Relaxed structures from a DFT study of interstitial Pt in ZrO2 (Pca21)

They can include metastable forms and reference structures, such as a clean host or a free molecule. Learned potentials proposed many of the starting structures, and made any amorphous part.

A periodic cell (O64PtZr32), relaxed in DD-RSH-CAM:
97
Lattice="10.5722 0 0 5.2861 -10.1442 0 5.2861 0 -10.1948" pbc="T T T"
Zr 18.684 -6.208 -10.17
Zr 10.727 -3.884 -10.186
Zr 16.014 -3.888 -10.19
Zr 13.364 -1.205 -10.166
Zr 10.654 -8.971 -10.149
Zr 16.277 -8.842 -10.09
Zr 13.378 -6.121 -10.109
Zr 8.042 -1.328 -10.135
Pt 13.671 -8.847 -9.981
O 9.608 -0.021 -9.107
O 19.959 -9.971 -8.903
O 12.005 -5.192 -8.893
O 17.301 -5.233 -8.91
O 9.377 -4.905 -8.898
O 14.651 -4.846 -8.899
O 12.15 -0.091 -8.878
O 6.64 -0.32 -8.788
O 11.224 -7.921 -8.357
O 8.639 -7.262 -8.386
O 6.012 -2.895 -8.407
O 11.33 -2.812 -8.43
O 8.67 -2.273 -8.374
O 13.945 -2.214 -8.391
O 16.586 -7.902 -8.302
O 13.839 -7.026 -8.03
Zr 18.392 -8.925 -7.564
Zr 10.375 -6.235 -7.6
Zr 15.658 -6.223 -7.575
Zr 7.73 -3.894 -7.604
Zr 13.047 -3.865 -7.606
Zr 5.12 -1.207 -7.634
Zr 10.433 -1.219 -7.611
Zr 12.886 -8.868 -7.499
O 9.101 -10.006 -6.365
O 14.363 -9.967 -6.438
O 11.742 -5.212 -6.353
O 11.737 -0.15 -6.372
O 6.467 -5.223 -6.32
O 9.099 -4.912 -6.335
O 14.417 -4.839 -6.314
O 6.42 -0.106 -6.296
O 9.806 -7.299 -5.856
O 7.17 -2.825 -5.854
O 12.437 -2.839 -5.878
O 4.552 -2.224 -5.851
O 7.205 -7.949 -5.782
O 15.153 -7.25 -5.761
O 9.821 -2.209 -5.845
O 12.425 -7.892 -5.734
Zr 15.993 -8.955 -5.103
Zr 13.397 -6.236 -5.079
Zr 5.426 -3.867 -5.051
Zr 10.707 -3.88 -5.062
Zr 8.067 -1.175 -5.097
Zr 13.379 -1.224 -5.098
Zr 10.675 -8.937 -5.015
Zr 8.077 -6.271 -5.041
O 9.352 -10.005 -3.861
O 14.639 -9.984 -3.839
O 6.735 -5.26 -3.78
O 12.021 -5.234 -3.821
O 9.366 -4.925 -3.792
O 14.672 -4.949 -3.794
O 6.72 -0.179 -3.792
O 11.986 -0.211 -3.842
O 3.389 -2.311 -3.408
O 5.982 -7.96 -3.316
O 8.671 -7.341 -3.294
O 13.929 -7.295 -3.285
O 6.006 -2.889 -3.288
O 11.283 -2.861 -3.307
O 8.639 -2.22 -3.322
O 11.271 -7.952 -3.229
Zr 7.704 -9.026 -2.623
Zr 13.048 -8.966 -2.558
Zr 13.055 -3.906 -2.561
Zr 5.126 -6.292 -2.522
Zr 10.407 -6.269 -2.501
Zr 7.75 -3.875 -2.537
Zr 5.095 -1.216 -2.522
Zr 10.374 -1.202 -2.535
O 3.581 -0.235 -1.547
O 14.33 -10.002 -1.266
O 11.782 -5.22 -1.276
O 3.836 -4.922 -1.265
O 1.04 -0.079 -1.28
O 6.479 -5.21 -1.247
O 9.11 -4.867 -1.247
O 6.417 -0.141 -1.242
O 7.143 -7.753 -0.86
O 12.581 -7.892 -0.759
O 12.434 -2.864 -0.814
O 7.189 -2.841 -0.764
O 4.528 -2.313 -0.773
O 4.568 -7.287 -0.734
O 9.981 -7.135 -0.672
O 9.834 -2.216 -0.749

A periodic cell (O64PtZr32, charge +3, atomic moments summing to 0.9 μB), relaxed in r2SCAN:
97
Lattice="10.5722 0 0 5.2861 -10.1442 0 5.2861 0 -10.1948" pbc="T T T"
Zr 10.645 -8.954 -10.161
Zr 13.423 -1.245 -10.18
Zr 16.441 -8.92 -10.108
Zr 8.031 -1.41 -10.109
Pt 13.828 -8.77 -9.958
O 14.963 -10.102 -9.041
O 20.067 -10.021 -8.855
O 11.99 -5.222 -8.909
O 17.283 -5.245 -8.917
O 9.36 -4.873 -8.917
O 14.635 -4.904 -8.918
O 6.89 -0.108 -8.868
O 12.248 -0.104 -8.868
O 13.845 -7.352 -8.491
O 6.104 -2.798 -8.506
O 8.664 -7.282 -8.44
O 11.341 -2.83 -8.44
O 8.698 -2.253 -8.361
O 13.989 -2.253 -8.382
O 11.259 -7.935 -8.338
O 16.651 -7.923 -8.311
Zr 15.715 -6.249 -7.654
Zr 10.383 -6.254 -7.641
Zr 7.768 -3.923 -7.632
Zr 13.045 -3.875 -7.62
Zr 5.138 -1.256 -7.596
Zr 10.467 -1.24 -7.587
Zr 18.452 -8.916 -7.525
Zr 12.905 -8.893 -7.36
O 14.378 -10.015 -6.405
O 6.476 -5.289 -6.373
O 11.774 -5.278 -6.363
O 9.121 -4.912 -6.355
O 14.432 -4.912 -6.384
O 11.762 -0.18 -6.358
O 9.117 -10.021 -6.289
O 6.424 -0.164 -6.307
O 15.007 -7.354 -5.971
O 9.762 -7.338 -5.887
O 7.153 -2.876 -5.876
O 12.443 -2.888 -5.86
O 4.521 -2.255 -5.85
O 7.165 -7.968 -5.755
O 9.823 -2.224 -5.832
O 12.375 -7.927 -5.674
Zr 15.954 -8.977 -5.141
Zr 8.067 -6.268 -5.073
Zr 13.368 -6.224 -5.083
Zr 5.421 -3.913 -5.101
Zr 10.692 -3.913 -5.09
Zr 8.051 -1.223 -5.088
Zr 13.336 -1.244 -5.08
Zr 10.62 -8.976 -5
O 9.284 -9.997 -3.752
O 14.601 -9.967 -3.836
O 6.676 -5.262 -3.824
O 11.948 -5.295 -3.824
O 9.321 -4.915 -3.823
O 14.604 -4.903 -3.842
O 6.664 -0.22 -3.806
O 11.926 -0.236 -3.845
O 5.949 -7.954 -3.326
O 8.644 -7.303 -3.282
O 13.926 -7.277 -3.316
O 5.981 -2.876 -3.3
O 11.266 -2.894 -3.299
O 3.35 -2.235 -3.3
O 8.625 -2.197 -3.3
O 11.24 -8.002 -3.197
Zr 7.652 -8.997 -2.683
Zr 13.067 -8.996 -2.603
Zr 5.098 -6.262 -2.564
Zr 10.407 -6.276 -2.569
Zr 7.747 -3.871 -2.591
Zr 13.025 -3.92 -2.6
Zr 5.111 -1.226 -2.526
Zr 10.393 -1.188 -2.544
O 8.906 -10.034 -1.27
O 11.783 -5.298 -1.274
O 6.499 -5.226 -1.292
O 3.866 -4.866 -1.294
O 9.169 -4.846 -1.304
O 1.106 -0.094 -1.267
O 14.383 -9.961 -1.245
O 6.508 -0.221 -1.25
O 12.635 -7.897 -0.802
O 7.194 -7.78 -0.822
O 7.221 -2.898 -0.75
O 12.467 -2.934 -0.813
O 4.62 -7.235 -0.741
O 4.537 -2.214 -0.75
O 9.877 -2.207 -0.748
O 9.919 -7.244 -0.631
Zr 13.419 -6.189 -0.013
Zr 8.05 -6.008 -0.038
Zr 5.44 -3.868 -0.018
Zr 10.736 -3.909 -0.029

A periodic cell (O64PtZr32, charge -1, atomic moments summing to 0.9 μB), relaxed in r2SCAN:
97
Lattice="10.5722 0 0 5.2861 -10.1442 0 5.2861 0 -10.1948" pbc="T T T"
O 19.887 -9.993 -9.012
O 17.236 -5.256 -8.975
O 12.029 -5.159 -9.029
O 14.626 -4.896 -8.953
O 9.276 -4.747 -9.037
O 14.598 -9.943 -8.937
O 11.944 -0.248 -8.933
O 6.669 -0.136 -8.913
O 11.422 -7.715 -8.665
O 16.497 -7.987 -8.353
O 8.534 -7.129 -8.448
O 5.979 -2.887 -8.378
O 11.236 -2.913 -8.369
O 8.58 -2.153 -8.351
O 13.933 -2.214 -8.428
O 13.902 -7.252 -8.316
Zr 10.457 -5.973 -7.854
Zr 18.216 -8.963 -7.682
Zr 15.687 -6.244 -7.687
Zr 7.721 -3.897 -7.678
Zr 13.084 -3.866 -7.703
Zr 10.376 -1.191 -7.673
Zr 13.02 -8.97 -7.608
Zr 5.119 -1.173 -7.622
Pt 10.108 -8.37 -7.116
O 3.663 -0.068 -6.488
O 14.428 -9.953 -6.389
O 6.522 -5.279 -6.424
O 11.821 -5.288 -6.445
O 9.191 -4.968 -6.431
O 14.45 -4.874 -6.414
O 11.703 -0.172 -6.383
O 6.577 -0.346 -6.305
O 12.492 -2.912 -5.865
O 7.282 -7.982 -5.762
O 15.203 -7.22 -5.805
O 7.263 -2.964 -5.796
O 4.582 -2.243 -5.813
O 9.859 -2.222 -5.829
O 12.629 -8.006 -5.704
Zr 15.99 -8.961 -5.109
Zr 13.404 -6.225 -5.13
Zr 5.467 -3.92 -5.14
Zr 10.729 -3.942 -5.136
Zr 8.097 -1.208 -5.115
Zr 13.327 -1.246 -5.092
Zr 8.14 -6.279 -5.041
Zr 10.876 -8.865 -4.817
O 10.094 -6.924 -4.74
O 6.697 -5.285 -3.866
O 12.01 -5.235 -3.867
O 14.637 -4.884 -3.865
O 14.642 -9.968 -3.847
O 9.34 -9.934 -3.849
O 9.272 -4.719 -3.822
O 6.755 -0.19 -3.759
O 11.975 -0.209 -3.844
O 5.934 -8.01 -3.256
O 13.894 -7.237 -3.271
O 5.978 -2.897 -3.269
O 11.294 -2.883 -3.329
O 3.356 -2.185 -3.258
O 8.61 -2.151 -3.231
O 8.431 -7.143 -2.998
O 11.311 -8.056 -2.896
Zr 7.74 -8.982 -2.567
Zr 5.125 -6.259 -2.595
Zr 10.335 -6.266 -2.644
Zr 7.758 -3.892 -2.576
Zr 13.048 -3.899 -2.574
Zr 5.127 -1.178 -2.567
Zr 10.404 -1.217 -2.594
Zr 13.129 -8.96 -2.485
O 9.15 -9.956 -1.294
O 14.48 -9.987 -1.3
O 6.503 -5.281 -1.317
O 11.78 -5.279 -1.34
O 3.885 -4.872 -1.337
O 9.142 -4.898 -1.29
O 1.229 -0.229 -1.293
O 6.528 -0.234 -1.261
O 4.56 -7.273 -0.791
O 9.866 -2.213 -0.763
O 7.229 -8.026 -0.745
O 9.882 -7.243 -0.656
O 1.936 -2.899 -0.733
O 7.219 -2.891 -0.737
O 4.564 -2.146 -0.725
O 12.57 -8.046 -0.592
Zr 5.449 -8.978 -0.079
Zr 13.348 -6.253 -0.064
Zr 5.461 -3.841 -0.105
Zr 10.722 -8.98 -0.042
Zr 8.09 -6.317 -0.046
Zr 10.716 -3.92 -0.048
Zr 2.78 -1.175 -0.002
Zr 8.101 -1.183 -0.028
